Relaxed structures: Sc3VRu4

In Sc3VRu4, every V atom was replaced by Mo or W. Each began in the structure of Sc3VRu4, and the atoms and the lattice relaxed within its symmetry.

Sc3VRu4 (P4/mmm), relaxed in optB86b-vdW (VASP):
{"group": "P4/mmm", "cell": {"a": 3.115, "c": 12.698}, "sites": [["Ru", "2h", 0.5, 0.5, 0.1286], ["Ru", "2h", 0.5, 0.5, 0.3889], ["Sc", "1a", 0, 0, 0], ["Sc", "2g", 0, 0, 0.2518], ["V", "1b", 0, 0, 0.5]]}

Sc3VRu4 (P4/mmm), relaxed in SOGGA (VASP):
{"group": "P4/mmm", "cell": {"a": 3.09, "c": 12.62}, "sites": [["Ru", "2h", 0.5, 0.5, 0.1285], ["Ru", "2h", 0.5, 0.5, 0.3889], ["Sc", "1a", 0, 0, 0], ["Sc", "2g", 0, 0, 0.252], ["V", "1b", 0, 0, 0.5]]}

Sc3VRu4 (P4/mmm), relaxed in LAK (VASP):
{"group": "P4/mmm", "cell": {"a": 3.173, "c": 12.915}, "sites": [["Ru", "2h", 0.5, 0.5, 0.1291], ["Ru", "2h", 0.5, 0.5, 0.3894], ["Sc", "1a", 0, 0, 0], ["Sc", "2g", 0, 0, 0.252], ["V", "1b", 0, 0, 0.5]]}

Sc3VRu4 (P4/mmm), relaxed in HSE12 (our DFT code):
{"group": "P4/mmm", "cell": {"a": 3.105, "c": 12.708}, "sites": [["Ru", "2h", 0.5, 0.5, 0.1285], ["Ru", "2h", 0.5, 0.5, 0.3903], ["Sc", "1a", 0, 0, 0], ["Sc", "2g", 0, 0, 0.2518], ["V", "1b", 0, 0, 0.5]]}

Sc3VRu4 (P4/mmm), relaxed in LDA (SIESTA):
{"group": "P4/mmm", "cell": {"a": 3.076, "c": 12.524}, "sites": [["Ru", "2h", 0.5, 0.5, 0.1284], ["Ru", "2h", 0.5, 0.5, 0.3882], ["Sc", "1a", 0, 0, 0], ["Sc", "2g", 0, 0, 0.2516], ["V", "1b", 0, 0, 0.5]]}

Sc3MoRu4 (P4/mmm), relaxed in PBEsol (our DFT code):
{"group": "P4/mmm", "cell": {"a": 3.123, "c": 12.71}, "sites": [["Mo", "1b", 0, 0, 0.5], ["Ru", "2h", 0.5, 0.5, 0.1275], ["Ru", "2h", 0.5, 0.5, 0.3836], ["Sc", "1a", 0, 0, 0], ["Sc", "2g", 0, 0, 0.247]]}

Sc3MoRu4 (P4/mmm), relaxed in SOGGA (VASP):
{"group": "P4/mmm", "cell": {"a": 3.117, "c": 12.695}, "sites": [["Mo", "1b", 0, 0, 0.5], ["Ru", "2h", 0.5, 0.5, 0.1275], ["Ru", "2h", 0.5, 0.5, 0.3838], ["Sc", "1a", 0, 0, 0], ["Sc", "2g", 0, 0, 0.2472]]}

Sc3MoRu4 (P4/mmm), relaxed in LAK (VASP):
{"group": "P4/mmm", "cell": {"a": 3.204, "c": 12.987}, "sites": [["Mo", "1b", 0, 0, 0.5], ["Ru", "2h", 0.5, 0.5, 0.1266], ["Ru", "2h", 0.5, 0.5, 0.3857], ["Sc", "1a", 0, 0, 0], ["Sc", "2g", 0, 0, 0.2463]]}

Sc3MoRu4 (P4/mmm), relaxed in HSE12 (our DFT code):
{"group": "P4/mmm", "cell": {"a": 3.146, "c": 12.728}, "sites": [["Mo", "1b", 0, 0, 0.5], ["Ru", "2h", 0.5, 0.5, 0.128], ["Ru", "2h", 0.5, 0.5, 0.3873], ["Sc", "1a", 0, 0, 0], ["Sc", "2g", 0, 0, 0.2456]]}

Sc3MoRu4 (P4/mmm), relaxed in HSE06 (our DFT code):
{"group": "P4/mmm", "cell": {"a": 3.146, "c": 12.744}, "sites": [["Mo", "1b", 0, 0, 0.5], ["Ru", "2h", 0.5, 0.5, 0.1279], ["Ru", "2h", 0.5, 0.5, 0.3867], ["Sc", "1a", 0, 0, 0], ["Sc", "2g", 0, 0, 0.2457]]}

Sc3WRu4 (P4/mmm), relaxed in PBEsol (our DFT code):
{"group": "P4/mmm", "cell": {"a": 3.124, "c": 12.743}, "sites": [["Ru", "2h", 0.5, 0.5, 0.1274], ["Ru", "2h", 0.5, 0.5, 0.3839], ["Sc", "1a", 0, 0, 0], ["Sc", "2g", 0, 0, 0.2458], ["W", "1b", 0, 0, 0.5]]}

Sc3WRu4 (P4/mmm), relaxed in optB86b-vdW (VASP):
{"group": "P4/mmm", "cell": {"a": 3.142, "c": 12.809}, "sites": [["Ru", "2h", 0.5, 0.5, 0.1274], ["Ru", "2h", 0.5, 0.5, 0.3837], ["Sc", "1a", 0, 0, 0], ["Sc", "2g", 0, 0, 0.246], ["W", "1b", 0, 0, 0.5]]}

Sc3WRu4 (P4/mmm), relaxed in SOGGA (VASP):
{"group": "P4/mmm", "cell": {"a": 3.119, "c": 12.725}, "sites": [["Ru", "2h", 0.5, 0.5, 0.1274], ["Ru", "2h", 0.5, 0.5, 0.3839], ["Sc", "1a", 0, 0, 0], ["Sc", "2g", 0, 0, 0.246], ["W", "1b", 0, 0, 0.5]]}

Sc3WRu4 (P4/mmm), relaxed in LAK (VASP):
{"group": "P4/mmm", "cell": {"a": 3.203, "c": 13.014}, "sites": [["Ru", "2h", 0.5, 0.5, 0.1265], ["Ru", "2h", 0.5, 0.5, 0.3866], ["Sc", "1a", 0, 0, 0], ["Sc", "2g", 0, 0, 0.2448], ["W", "1b", 0, 0, 0.5]]}

Sc3WRu4 (P4/mmm), relaxed in HSE12 (our DFT code):
{"group": "P4/mmm", "cell": {"a": 3.147, "c": 12.781}, "sites": [["Ru", "2h", 0.5, 0.5, 0.128], ["Ru", "2h", 0.5, 0.5, 0.3876], ["Sc", "1a", 0, 0, 0], ["Sc", "2g", 0, 0, 0.244], ["W", "1b", 0, 0, 0.5]]}

Sc3WRu4 (P4/mmm), relaxed in HSE06 (our DFT code):
{"group": "P4/mmm", "cell": {"a": 3.149, "c": 12.789}, "sites": [["Ru", "2h", 0.5, 0.5, 0.1279], ["Ru", "2h", 0.5, 0.5, 0.3871], ["Sc", "1a", 0, 0, 0], ["Sc", "2g", 0, 0, 0.2443], ["W", "1b", 0, 0, 0.5]]}

Sc3WRu4 (P4/mmm), relaxed in LDA (SIESTA):
{"group": "P4/mmm", "cell": {"a": 3.102, "c": 12.644}, "sites": [["Ru", "2h", 0.5, 0.5, 0.1272], ["Ru", "2h", 0.5, 0.5, 0.3827], ["Sc", "1a", 0, 0, 0], ["Sc", "2g", 0, 0, 0.2458], ["W", "1b", 0, 0, 0.5]]}
